Relaxed structures: NbMoN

One point defect at a time was put into NbMoN: Nb vacancy; Mo vacancy. The perfect cell has 24 atoms. Its lattice was held, and the atoms relaxed.

A neutral Nb vacancy in NbMoN (P4/nmm), 24-atom cell, relaxed in r2SCAN:
{"group": "I4mm", "cell": {"a": 6.182, "c": 15.594}, "sites": [["Mo", "2a", 0, 0, 0.2977], ["Mo", "2a", 0, 0, 0.7928], ["Mo", "4b", 0, 0.5, 0.2962], ["Mo", "8c", 0.246, 0.246, 0.2011], ["N", "2a", 0, 0, 0.4354], ["N", "2a", 0, 0, 0.932], ["N", "4b", 0, 0.5, 0.4356], ["N", "8c", 0.2405, 0.2405, 0.5642], ["Nb", "2a", 0, 0, 0.5875], ["Nb", "4b", 0, 0.5, 0.0803], ["Nb", "8c", 0.2446, 0.2446, 0.9221]]}

A neutral Nb vacancy in NbMoN (P4/nmm), 24-atom cell, relaxed in PBEsol:
{"group": "I4mm", "cell": {"a": 6.145, "c": 15.478}, "sites": [["Mo", "2a", 0, 0, 0.2985], ["Mo", "2a", 0, 0, 0.793], ["Mo", "4b", 0, 0.5, 0.2964], ["Mo", "8c", 0.2459, 0.2459, 0.2006], ["N", "2a", 0, 0, 0.4363], ["N", "2a", 0, 0, 0.9318], ["N", "4b", 0, 0.5, 0.435], ["N", "8c", 0.2426, 0.2426, 0.5644], ["Nb", "2a", 0, 0, 0.5863], ["Nb", "4b", 0, 0.5, 0.0787], ["Nb", "8c", 0.245, 0.245, 0.9232]]}

A neutral Mo vacancy in NbMoN (P4/nmm), 24-atom cell, relaxed in r2SCAN:
{"group": "I4mm", "cell": {"a": 6.182, "c": 15.594}, "sites": [["Mo", "2a", 0, 0, 0.7974], ["Mo", "4b", 0, 0.5, 0.2967], ["Mo", "8c", 0.2459, 0.2459, 0.2035], ["N", "2a", 0, 0, 0.4375], ["N", "2a", 0, 0, 0.9364], ["N", "4b", 0, 0.5, 0.4353], ["N", "8c", 0.2499, 0.2499, 0.565], ["Nb", "2a", 0, 0, 0.08], ["Nb", "2a", 0, 0, 0.5831], ["Nb", "4b", 0, 0.5, 0.083], ["Nb", "8c", 0.2454, 0.2454, 0.4159]]}

A neutral Mo vacancy in NbMoN (P4/nmm), 24-atom cell, relaxed in PBEsol:
{"group": "I4mm", "cell": {"a": 6.145, "c": 15.478}, "sites": [["Mo", "2a", 0, 0, 0.7975], ["Mo", "4b", 0, 0.5, 0.2969], ["Mo", "8c", 0.2449, 0.2449, 0.2034], ["N", "2a", 0, 0, 0.4366], ["N", "2a", 0, 0, 0.9354], ["N", "4b", 0, 0.5, 0.4349], ["N", "8c", 0.2495, 0.2495, 0.5655], ["Nb", "2a", 0, 0, 0.0776], ["Nb", "2a", 0, 0, 0.5821], ["Nb", "4b", 0, 0.5, 0.0817], ["Nb", "8c", 0.2446, 0.2446, 0.4175]]}
